Relaxed structures: AuCuSnBi

Films of AuCuSnBi with (11-20) faces were cut to different thicknesses. Each has the bulk's composition, and bare surfaces. The in-plane lattice was held at the bulk's, and all atoms relaxed.

The (11-20) surface of AuCuSnBi (P3m1), 4.4 Å film, relaxed in PBE (VASP):
8
Lattice="5.3727 0 0 0 7.6978 0 0 0 15.2246" pbc="T T F"
Bi 1.56 6.161 6.283
Sn 3.845 1.574 6.563
Au 0.002 3.826 7.007
Cu 2.651 3.835 6.962
Au 0.002 7.675 8.218
Cu 2.651 7.684 8.263
Sn 3.845 5.423 8.661
Bi 1.56 2.312 8.942

The (11-20) surface of AuCuSnBi (P3m1), 6.7 Å film, relaxed in PBE (VASP):
12
Lattice="5.3727 0 0 0 7.6978 0 0 0 17.4491" pbc="T T F"
Bi 1.457 6.422 6.365
Au 5.325 3.899 6.633
Sn 3.952 1.294 6.699
Cu 2.688 3.926 6.676
Bi 1.481 2.414 8.725
Sn 3.908 5.226 8.725
Au 0.019 7.585 8.725
Cu 2.671 7.575 8.725
Sn 3.952 1.294 10.75
Cu 2.688 3.926 10.773
Au 5.325 3.899 10.816
Bi 1.457 6.422 11.084

The (11-20) surface of AuCuSnBi (P3m1), 8.9 Å film, relaxed in PBE (VASP):
16
Lattice="5.3727 0 0 0 7.6978 0 0 0 19.6737" pbc="T T F"
Bi 1.563 6.417 6.418
Sn 3.865 1.43 6.625
Cu 2.683 3.934 6.74
Au 5.333 3.947 6.689
Au 5.335 7.604 8.583
Bi 1.466 2.415 8.707
Cu 2.689 7.593 8.738
Sn 3.93 5.149 8.828
Sn 3.93 1.3 10.846
Cu 2.689 3.744 10.935
Bi 1.466 6.264 10.967
Au 5.335 3.756 11.09
Cu 2.683 0.085 12.934
Au 5.333 0.098 12.985
Sn 3.865 5.279 13.049
Bi 1.563 2.568 13.256
